Relaxed structures: SnGe2Si9

One point defect at a time was put into SnGe2Si9: Sn interstitial; F interstitial. The perfect cell has 36 atoms. Its lattice was held, and the atoms relaxed.

SnGe2Si9 (Cm), relaxed in PBEsol:
{"group": "Cm", "cell": {"a": 17.144, "b": 3.931, "c": 7.86, "beta": 103.26}, "sites": [["Ge", "2a", 0.164, 0, 0.0789], ["Ge", "2a", 0.2553, 0, 0.3737], ["Si", "2a", 0.0801, 0.5, 0.039], ["Si", "2a", 0.1779, 0, 0.5908], ["Si", "2a", 0.2521, 0, 0.8792], ["Si", "2a", 0.3312, 0.5, 0.9196], ["Si", "2a", 0.3387, 0.5, 0.4161], ["Si", "2a", 0.4131, 0.5, 0.7131], ["Si", "2a", 0.4163, 0.5, 0.2021], ["Si", "2a", 0.4929, 0, 0.7614], ["Si", "2a", 0.4953, 0, 0.2332], ["Sn", "2a", 0.0829, 0.5, 0.5429]]}

A neutral Sn interstitial in SnGe2Si9 (Cm), 36-atom cell, relaxed in r2SCAN:
37
Lattice="1.8069 -3.9377 -7.6653 8.592 1.9688 0.0021 -1.8069 -7.8753 7.6653" pbc="T T T"
Si 4.475 -3.885 -7.056
Si 2.754 -3.883 -5.437
Si 6.531 -1.963 -4.669
Si 6.422 -5.905 -4.377
Sn 8.074 -3.935 -4.191
Si 3.49 -3.927 -3.17
Ge 4.833 -1.967 -2.972
Ge 4.757 -5.916 -2.737
Si 0.547 -5.953 -1.857
Si 0.54 -1.926 -1.869
Si 0.469 -9.847 -1.789
Ge 6.982 -1.977 -1.778
Si 1.805 -7.923 -1.572
Si 1.766 -3.926 -1.562
Ge 5.856 -5.939 -0.555
Si 7.263 -7.877 -0.296
Si 7.379 -4.103 -0.33
Si 7.385 0.159 -0.342
Si 2.732 -7.887 0.592
Si 2.648 -3.979 0.627
Si 4.029 -9.846 0.809
Sn 6.234 -1.968 0.835
Si 3.991 -5.908 0.948
Si 3.716 -1.966 1.121
Si -0.34 -9.829 1.83
Si -0.315 -1.921 1.842
Si -0.347 -5.956 1.866
Si 0.977 -7.899 2.204
Si 0.892 -3.959 2.204
Si 4.765 -5.906 3.127
Sn 6.292 -7.88 3.453
Sn 6.267 -3.927 3.526
Si 1.723 -7.858 4.462
Si 1.686 -3.966 4.463
Ge 3.068 -5.902 4.756
Si 0.005 -7.844 6.083
Ge 4.088 -5.879 6.988

A neutral Sn interstitial in SnGe2Si9 (Cm), 36-atom cell, relaxed in PBEsol:
37
Lattice="1.8039 -3.9311 -7.6499 8.5721 1.9656 0.0008 -1.8039 -7.8623 7.6499" pbc="T T T"
Si 4.465 -3.872 -7.048
Si 2.764 -3.867 -5.417
Si 6.488 -1.962 -4.648
Si 6.388 -5.895 -4.378
Sn 8.047 -3.931 -4.2
Si 3.481 -3.916 -3.153
Ge 4.828 -1.965 -2.904
Ge 4.733 -5.91 -2.722
Si 0.546 -5.955 -1.864
Si 0.541 -1.913 -1.869
Si 0.456 -9.827 -1.793
Ge 7.047 -1.975 -1.803
Si 1.798 -7.919 -1.57
Si 1.745 -3.923 -1.565
Ge 5.842 -5.932 -0.548
Si 7.246 -7.863 -0.291
Si 7.366 -4.103 -0.326
Si 7.373 0.165 -0.335
Si 2.724 -7.877 0.588
Si 2.632 -3.977 0.617
Si 4.021 -9.828 0.803
Sn 6.236 -1.964 0.835
Si 3.973 -5.899 0.942
Si 3.701 -1.964 1.098
Si -0.337 -9.816 1.831
Si -0.301 -1.902 1.842
Si -0.335 -5.957 1.866
Si 0.984 -7.894 2.207
Si 0.881 -3.95 2.194
Si 4.749 -5.895 3.117
Sn 6.268 -7.874 3.441
Sn 6.246 -3.913 3.503
Si 1.674 -3.962 4.447
Si 1.722 -7.848 4.461
Ge 3.058 -5.89 4.748
Si -0.002 -7.819 6.066
Ge 4.082 -5.866 6.976

A neutral F interstitial in SnGe2Si9 (Cm), 36-atom cell, relaxed in r2SCAN:
37
Lattice="1.8069 -3.9377 -7.6653 8.592 1.9688 0.0021 -1.8069 -7.8753 7.6653" pbc="T T T"
Si 2.853 -3.884 -5.513
F 9.329 -3.96 -4.716
Si 6.48 -1.855 -4.537
Sn 7.46 -3.935 -3.595
Si 3.5 -3.947 -3.211
Ge 4.795 -5.95 -2.835
Ge 4.791 -1.931 -2.835
Si 0.494 -1.966 -1.768
Si 0.46 -9.843 -1.746
Si 1.757 -7.889 -1.555
Si 0.471 -5.91 -1.641
Si 1.778 -3.942 -1.57
Ge 5.909 -9.829 -0.607
Ge 5.902 -5.917 -0.598
Ge 5.904 -1.974 -0.595
Si 7.262 -7.872 -0.272
Si 7.254 0.004 -0.303
Si 7.244 -3.945 -0.189
Si 2.729 -7.87 0.603
Si 2.799 -3.97 0.561
Si 2.786 0.027 0.573
Si 4.036 -9.823 0.898
Si 4.052 -5.932 0.928
Si 4.017 -1.965 0.902
Si -0.04 -1.971 1.632
Si -0.318 -9.847 1.834
Si -0.324 -5.9 1.895
Si 1.056 -3.994 2.147
Si 0.953 -7.874 2.201
Si 4.794 -5.905 3.14
Si 4.668 -2.075 3.127
Sn 6.346 -7.877 3.522
Sn 6.33 -3.928 3.553
Si 1.662 -7.837 4.478
Si 1.657 -3.967 4.463
Ge 3.058 -5.9 4.8
Si -0.039 -7.856 6.114

A neutral F interstitial in SnGe2Si9 (Cm), 36-atom cell, relaxed in PBEsol:
37
Lattice="1.8039 -3.9311 -7.6499 8.5721 1.9656 0.0008 -1.8039 -7.8623 7.6499" pbc="T T T"
Si 2.854 -3.875 -5.507
F 9.338 -3.957 -4.659
Si 6.462 -1.84 -4.536
Sn 7.409 -3.929 -3.568
Si 3.494 -3.938 -3.21
Ge 4.779 -5.943 -2.831
Ge 4.775 -1.924 -2.831
Si 0.456 -9.826 -1.734
Si 0.491 -1.963 -1.747
Si 1.751 -7.877 -1.558
Si 0.472 -5.9 -1.634
Si 1.774 -3.936 -1.575
Ge 5.896 -9.81 -0.611
Ge 5.893 -5.904 -0.605
Ge 5.892 -1.976 -0.602
Si 7.241 -7.858 -0.265
Si 7.226 0.003 -0.29
Si 7.227 -3.939 -0.185
Si 2.799 -3.968 0.547
Si 2.724 -7.854 0.592
Si 2.784 0.028 0.564
Si 4.025 -9.803 0.886
Si 4.047 -5.925 0.92
Si 4.005 -1.964 0.887
Si -0.038 -1.969 1.636
Si -0.313 -9.829 1.835
Si -0.318 -5.892 1.896
Si 1.062 -3.99 2.133
Si 0.956 -7.861 2.191
Si 4.785 -5.895 3.13
Si 4.651 -2.081 3.11
Sn 6.338 -7.861 3.524
Sn 6.319 -3.922 3.55
Si 1.646 -3.965 4.446
Si 1.649 -7.819 4.464
Ge 3.049 -5.891 4.787
Si -0.045 -7.842 6.099
